Crystal record: BeCdPb2As4 (I-4)

This crystal was derived from BeCdSn2As4 (I-4) by replacing Sn by Pb.

Method
Structure relaxed by r2SCAN in the program VASP. Relaxed separately: PBEsol (GPAW) and the machine-learned potential PET-OMAD-S.

Computing times, on virtual CPUs of a shared Intel Xeon server
Method | k-points | One run
r2SCAN (VASP) | 9×9×9 | not given
r2SCAN (GPAW) | 9×9×9 | 5 min on 8 CPUs
PBEsol (GPAW) | 9×9×9 | 3.3 min on 8 CPUs
MS1 (VASP) | 9×9×9 | not given
HSE06 (VASP) | 8×8×8 | not given
PET-OMAD-S | n/a | under 1 s on 1 CPU
One run is the wall time to compute the 8-atom cell from scratch, at fixed geometry with those k-points, plus any analysis of its bands, orbitals and charges, which differs between methods. HSE06 (VASP) takes its exact exchange from every second k-point along each axis.

The density of states is a broadened average over interpolated bands, and can be 20% or more from the value at the Fermi level itself.

Structure
The crystal is tetragonal, I-4 (No. 82), with a = 5.928 Å, c = 12.079 Å. Its sites are Be 2a (0, 0, 0); As 8g (0.211, 0.222, 0.1147); Cd 2c (0, 1/2, 1/4); Pb 2b (0, 0, 1/2), 2d (1/2, 0, 1/4).

Properties
Property | Method and value
Formation energy (eV/atom) | r2SCAN gives −0.076, PBEsol gives 0.043, PET-OMAD-S gives 0.068
Volume per atom (Å³) | r2SCAN gives 26.53, PBEsol gives 25.99, PET-OMAD-S gives 25.98
Bulk modulus (GPa) | PET-OMAD-S gives 51
Density of states at E_F (states/eV per atom) | r2SCAN gives 0.06, PBEsol gives 0.09

It has no band gap in r2SCAN, and the states at the Fermi level are mainly As p. It has none in HSE06 either.

Stability
At 0 K, PET-OMAD-S finds no imaginary vibration in a supercell of 64 atoms.